Relaxed structures: HfRu

Films of HfRu with (110) faces were cut to different thicknesses. Each has the bulk's composition, and bare surfaces. The in-plane lattice was held at the bulk's, and all atoms relaxed.

HfRu (Pm-3m), relaxed in vdW-DF-cx (SIESTA):
{"group": "Pm-3m", "cell": {"a": 3.218}, "sites": [["Hf", "1a", 0, 0, 0], ["Ru", "1b", 0.5, 0.5, 0.5]]}

The (110) surface of HfRu (Pm-3m), 6.8 Å film, relaxed in PBEsol (VASP):
6
Lattice="3.2028 0 0 0 4.5294 0 0 0 17.53" pbc="T T F"
Hf 0 2.265 6.506
Ru 1.601 0 6.632
Hf 0 0 8.765
Ru 1.601 2.265 8.765
Ru 1.601 0 10.899
Hf 0 2.265 11.024

The (110) surface of HfRu (Pm-3m), 6.8 Å film, relaxed in vdW-DF-cx (SIESTA):
6
Lattice="3.2181 0 0 0 4.551 0 0 0 17.53" pbc="T T F"
Hf 0 2.276 6.494
Ru 1.609 0 6.616
Hf 0 0 8.765
Ru 1.609 2.276 8.765
Ru 1.609 0 10.914
Hf 0 2.276 11.036

The (110) surface of HfRu (Pm-3m), 9.1 Å film, relaxed in PBEsol (VASP):
8
Lattice="3.2028 0 0 0 4.5294 0 0 0 19.795" pbc="T T F"
Hf 0 2.265 6.501
Ru 1.601 0 6.654
Hf 0 0 8.747
Ru 1.601 2.265 8.757
Ru 1.601 0 11.038
Hf 0 2.265 11.048
Ru 1.601 2.265 13.141
Hf 0 0 13.294

The (110) surface of HfRu (Pm-3m), 9.1 Å film, relaxed in vdW-DF-cx (SIESTA):
8
Lattice="3.2181 0 0 0 4.551 0 0 0 19.795" pbc="T T F"
Hf 0 2.276 6.485
Ru 1.609 0 6.633
Hf 0 0 8.742
Ru 1.609 2.276 8.751
Ru 1.609 0 11.044
Hf 0 2.276 11.053
Ru 1.609 2.276 13.162
Hf 0 0 13.31

The (110) surface of HfRu (Pm-3m), 11.3 Å film, relaxed in PBEsol (VASP):
10
Lattice="3.2028 0 0 0 4.5294 0 0 0 22.0601" pbc="T T F"
Hf 0 2.265 6.487
Ru 1.601 0 6.66
Hf 0 0 8.746
Ru 1.601 2.265 8.768
Ru 1.601 0 11.03
Hf 0 2.265 11.03
Hf 0 0 13.314
Ru 1.601 2.265 13.292
Ru 1.601 0 15.4
Hf 0 2.265 15.573

The (110) surface of HfRu (Pm-3m), 11.3 Å film, relaxed in vdW-DF-cx (SIESTA):
10
Lattice="3.2181 0 0 0 4.551 0 0 0 22.0601" pbc="T T F"
Hf 0 2.276 6.468
Ru 1.609 0 6.635
Hf 0 0 8.737
Ru 1.609 2.276 8.757
Ru 1.609 0 11.03
Hf 0 2.276 11.03
Hf 0 0 13.323
Ru 1.609 2.276 13.303
Ru 1.609 0 15.425
Hf 0 2.276 15.592

The (110) surface of HfRu (Pm-3m), 13.6 Å film, relaxed in PBEsol (VASP):
12
Lattice="3.2028 0 0 0 4.5294 0 0 0 24.3251" pbc="T T F"
Hf 0 2.265 6.48
Ru 1.601 0 6.668
Hf 0 0 8.74
Ru 1.601 2.265 8.768
Ru 1.601 0 11.046
Hf 0 2.265 11.025
Hf 0 0 13.3
Ru 1.601 2.265 13.279
Ru 1.601 0 15.557
Hf 0 2.265 15.585
Ru 1.601 2.265 17.657
Hf 0 0 17.845

The (110) surface of HfRu (Pm-3m), 13.6 Å film, relaxed in vdW-DF-cx (SIESTA):
12
Lattice="3.2181 0 0 0 4.551 0 0 0 24.3251" pbc="T T F"
Hf 0 2.276 6.458
Ru 1.609 0 6.637
Hf 0 0 8.726
Ru 1.609 2.276 8.753
Ru 1.609 0 11.041
Hf 0 2.276 11.021
Hf 0 0 13.304
Ru 1.609 2.276 13.284
Ru 1.609 0 15.572
Hf 0 2.276 15.599
Ru 1.609 2.276 17.688
Hf 0 0 17.867
